Relaxed structures: NiAgIn4

Hydrostatic pressure was applied to NiAgIn4. The atoms and the lattice relaxed at each pressure.

NiAgIn4 (P4/mmm), relaxed in AM05 (VASP):
{"group": "P4/mmm", "cell": {"a": 4.394, "c": 6.598}, "sites": [["Ag", "1d", 0.5, 0.5, 0.5], ["In", "4i", 0, 0.5, 0.2283], ["Ni", "1a", 0, 0, 0]]}

NiAgIn4 (P4/mmm), relaxed in r2SCAN-L (VASP):
{"group": "P4/mmm", "cell": {"a": 4.452, "c": 6.708}, "sites": [["Ag", "1d", 0.5, 0.5, 0.5], ["In", "4i", 0, 0.5, 0.227], ["Ni", "1a", 0, 0, 0]]}

NiAgIn4 (P4/mmm), relaxed in HSE06 (our DFT code):
{"group": "P4/mmm", "cell": {"a": 4.452, "c": 6.602}, "sites": [["Ag", "1d", 0.5, 0.5, 0.5], ["In", "4i", 0, 0.5, 0.2275], ["Ni", "1a", 0, 0, 0]]}

NiAgIn4 (P4/mmm), relaxed in HISS (our DFT code):
{"group": "P4/mmm", "cell": {"a": 4.423, "c": 6.594}, "sites": [["Ag", "1d", 0.5, 0.5, 0.5], ["In", "4i", 0, 0.5, 0.2265], ["Ni", "1a", 0, 0, 0]]}

NiAgIn4 (P4/mmm), relaxed in BLYP (SIESTA):
{"group": "P4/mmm", "cell": {"a": 4.668, "c": 6.906}, "sites": [["Ag", "1d", 0.5, 0.5, 0.5], ["In", "4i", 0, 0.5, 0.2269], ["Ni", "1a", 0, 0, 0]]}

NiAgIn4 (P4/mmm), at 1.5 GPa, relaxed in r2SCAN (our DFT code):
{"group": "P4/mmm", "cell": {"a": 4.392, "c": 6.594}, "sites": [["Ag", "1d", 0.5, 0.5, 0.5], ["In", "4i", 0, 0.5, 0.228], ["Ni", "1a", 0, 0, 0]]}

NiAgIn4 (P4/mmm), at 1.5 GPa, relaxed in PBEsol (our DFT code):
{"group": "P4/mmm", "cell": {"a": 4.365, "c": 6.545}, "sites": [["Ag", "1d", 0.5, 0.5, 0.5], ["In", "4i", 0, 0.5, 0.229], ["Ni", "1a", 0, 0, 0]]}

NiAgIn4 (P4/mmm), at 1.5 GPa, relaxed in AM05 (VASP):
{"group": "P4/mmm", "cell": {"a": 4.365, "c": 6.555}, "sites": [["Ag", "1d", 0.5, 0.5, 0.5], ["In", "4i", 0, 0.5, 0.2287], ["Ni", "1a", 0, 0, 0]]}

NiAgIn4 (P4/mmm), at 1.5 GPa, relaxed in r2SCAN-L (VASP):
{"group": "P4/mmm", "cell": {"a": 4.419, "c": 6.66}, "sites": [["Ag", "1d", 0.5, 0.5, 0.5], ["In", "4i", 0, 0.5, 0.2276], ["Ni", "1a", 0, 0, 0]]}

NiAgIn4 (P4/mmm), at 1.5 GPa, relaxed in HSE06 (our DFT code):
{"group": "P4/mmm", "cell": {"a": 4.426, "c": 6.538}, "sites": [["Ag", "1d", 0.5, 0.5, 0.5], ["In", "4i", 0, 0.5, 0.2284], ["Ni", "1a", 0, 0, 0]]}

NiAgIn4 (P4/mmm), at 1.5 GPa, relaxed in HISS (our DFT code):
{"group": "P4/mmm", "cell": {"a": 4.4, "c": 6.528}, "sites": [["Ag", "1d", 0.5, 0.5, 0.5], ["In", "4i", 0, 0.5, 0.2275], ["Ni", "1a", 0, 0, 0]]}

NiAgIn4 (P4/mmm), at 1.5 GPa, relaxed in BLYP (SIESTA):
{"group": "P4/mmm", "cell": {"a": 4.615, "c": 6.832}, "sites": [["Ag", "1d", 0.5, 0.5, 0.5], ["In", "4i", 0, 0.5, 0.2278], ["Ni", "1a", 0, 0, 0]]}

NiAgIn4 (P4/mmm), at 3 GPa, relaxed in r2SCAN (our DFT code):
{"group": "P4/mmm", "cell": {"a": 4.367, "c": 6.553}, "sites": [["Ag", "1d", 0.5, 0.5, 0.5], ["In", "4i", 0, 0.5, 0.2285], ["Ni", "1a", 0, 0, 0]]}

NiAgIn4 (P4/mmm), at 3 GPa, relaxed in PBEsol (our DFT code):
{"group": "P4/mmm", "cell": {"a": 4.34, "c": 6.506}, "sites": [["Ag", "1d", 0.5, 0.5, 0.5], ["In", "4i", 0, 0.5, 0.2293], ["Ni", "1a", 0, 0, 0]]}

NiAgIn4 (P4/mmm), at 3 GPa, relaxed in AM05 (VASP):
{"group": "P4/mmm", "cell": {"a": 4.34, "c": 6.515}, "sites": [["Ag", "1d", 0.5, 0.5, 0.5], ["In", "4i", 0, 0.5, 0.2291], ["Ni", "1a", 0, 0, 0]]}

NiAgIn4 (P4/mmm), at 3 GPa, relaxed in r2SCAN-L (VASP):
{"group": "P4/mmm", "cell": {"a": 4.392, "c": 6.62}, "sites": [["Ag", "1d", 0.5, 0.5, 0.5], ["In", "4i", 0, 0.5, 0.2281], ["Ni", "1a", 0, 0, 0]]}

NiAgIn4 (P4/mmm), at 3 GPa, relaxed in HSE06 (our DFT code):
{"group": "P4/mmm", "cell": {"a": 4.404, "c": 6.476}, "sites": [["Ag", "1d", 0.5, 0.5, 0.5], ["In", "4i", 0, 0.5, 0.2294], ["Ni", "1a", 0, 0, 0]]}

NiAgIn4 (P4/mmm), at 3 GPa, relaxed in HISS (our DFT code):
{"group": "P4/mmm", "cell": {"a": 4.381, "c": 6.465}, "sites": [["Ag", "1d", 0.5, 0.5, 0.5], ["In", "4i", 0, 0.5, 0.2285], ["Ni", "1a", 0, 0, 0]]}

NiAgIn4 (P4/mmm), at 3 GPa, relaxed in BLYP (SIESTA):
{"group": "P4/mmm", "cell": {"a": 4.567, "c": 6.769}, "sites": [["Ag", "1d", 0.5, 0.5, 0.5], ["In", "4i", 0, 0.5, 0.2283], ["Ni", "1a", 0, 0, 0]]}

NiAgIn4 (P4/mmm), at 6 GPa, relaxed in r2SCAN (our DFT code):
{"group": "P4/mmm", "cell": {"a": 4.323, "c": 6.484}, "sites": [["Ag", "1d", 0.5, 0.5, 0.5], ["In", "4i", 0, 0.5, 0.2292], ["Ni", "1a", 0, 0, 0]]}

NiAgIn4 (P4/mmm), at 6 GPa, relaxed in PBEsol (our DFT code):
{"group": "P4/mmm", "cell": {"a": 4.298, "c": 6.439}, "sites": [["Ag", "1d", 0.5, 0.5, 0.5], ["In", "4i", 0, 0.5, 0.23], ["Ni", "1a", 0, 0, 0]]}

NiAgIn4 (P4/mmm), at 6 GPa, relaxed in AM05 (VASP):
{"group": "P4/mmm", "cell": {"a": 4.296, "c": 6.445}, "sites": [["Ag", "1d", 0.5, 0.5, 0.5], ["In", "4i", 0, 0.5, 0.2298], ["Ni", "1a", 0, 0, 0]]}

NiAgIn4 (P4/mmm), at 6 GPa, relaxed in r2SCAN-L (VASP):
{"group": "P4/mmm", "cell": {"a": 4.345, "c": 6.534}, "sites": [["Ag", "1d", 0.5, 0.5, 0.5], ["In", "4i", 0, 0.5, 0.2291], ["Ni", "1a", 0, 0, 0]]}

NiAgIn4 (P4/mmm), at 6 GPa, relaxed in HSE06 (our DFT code):
{"group": "P4/mmm", "cell": {"a": 4.361, "c": 6.395}, "sites": [["Ag", "1d", 0.5, 0.5, 0.5], ["In", "4i", 0, 0.5, 0.2303], ["Ni", "1a", 0, 0, 0]]}

NiAgIn4 (P4/mmm), at 6 GPa, relaxed in HISS (our DFT code):
{"group": "P4/mmm", "cell": {"a": 4.34, "c": 6.388}, "sites": [["Ag", "1d", 0.5, 0.5, 0.5], ["In", "4i", 0, 0.5, 0.2295], ["Ni", "1a", 0, 0, 0]]}

NiAgIn4 (P4/mmm), at 6 GPa, relaxed in BLYP (SIESTA):
{"group": "P4/mmm", "cell": {"a": 4.491, "c": 6.681}, "sites": [["Ag", "1d", 0.5, 0.5, 0.5], ["In", "4i", 0, 0.5, 0.2291], ["Ni", "1a", 0, 0, 0]]}
